Relaxed structures: Fe2Ni3

Films of Fe2Ni3 with (10-11) faces were cut to different thicknesses. Each has the bulk's composition, and bare surfaces. Indices refer to the conventional cell of the ordered crystal (R-3m). On the cubic axes of the simpler crystal in which Fe and Ni aren't told apart, (10-11) is of the type {733}. The in-plane lattice was held at the bulk's, and all atoms relaxed.

Fe2Ni3 (R-3m), spin-polarized, relaxed in PBEsol:
{"group": "R-3m", "cell": {"a": 2.468, "c": 30.384}, "sites": [["Fe", "6c", 0, 0, 0.4004], ["Ni", "3a", 0, 0, 0], ["Ni", "6c", 0, 0, 0.2002]]}

The (10-11) surface of Fe2Ni3 (R-3m), 4.3 Å film, spin-polarized, relaxed in PBEsol:
10
Lattice="10.2278 0 0 -0.2978 2.4501 0 0 0 16.8397" pbc="T T F"
Fe 7.79 2.19 6.673
Ni 3.957 0.481 7.124
Ni 9.858 1.198 7.411
Ni 5.765 1.944 7.689
Fe 1.811 0.22 7.985
Fe 7.821 0.951 8.855
Ni 3.569 1.677 9.151
Ni 9.704 2.423 9.428
Ni 5.675 0.69 9.716
Fe 1.544 1.431 10.167

The (10-11) surface of Fe2Ni3 (R-3m), 6.4 Å film, spin-polarized, relaxed in PBEsol:
15
Lattice="10.2278 0 0 -0.2978 2.4501 0 0 0 18.9718" pbc="T T F"
Fe 7.819 2.194 6.618
Ni 3.961 0.481 7.058
Ni 9.906 1.204 7.425
Ni 5.752 1.942 7.76
Fe 1.831 0.223 8.042
Fe 7.802 0.948 8.705
Ni 3.601 1.681 9.084
Ni 9.632 2.414 9.486
Ni 5.734 0.697 9.888
Fe 1.533 1.429 10.266
Fe 7.503 2.155 10.93
Ni 3.583 0.435 11.212
Ni 9.656 1.174 11.547
Ni 5.374 1.896 11.914
Fe 1.515 0.184 12.354

The (10-11) surface of Fe2Ni3 (R-3m), 8.5 Å film, spin-polarized, relaxed in PBEsol:
20
Lattice="10.2278 0 0 -0.2978 2.4501 0 0 0 21.104" pbc="T T F"
Fe 7.811 2.192 6.598
Ni 3.954 0.481 7.067
Ni 9.905 1.204 7.417
Ni 5.741 1.941 7.758
Fe 1.821 0.221 8.07
Fe 7.808 0.949 8.653
Ni 3.598 1.68 9.09
Ni 9.642 2.415 9.494
Ni 5.731 0.697 9.913
Fe 1.527 1.429 10.284
Fe 7.51 2.156 10.82
Ni 3.603 0.438 11.191
Ni 9.622 1.17 11.61
Ni 5.439 1.904 12.014
Fe 1.527 0.186 12.451
Fe 7.513 0.913 13.034
Ni 3.296 1.644 13.346
Ni 9.36 2.381 13.687
Ni 5.381 0.654 14.037
Fe 1.226 1.392 14.506
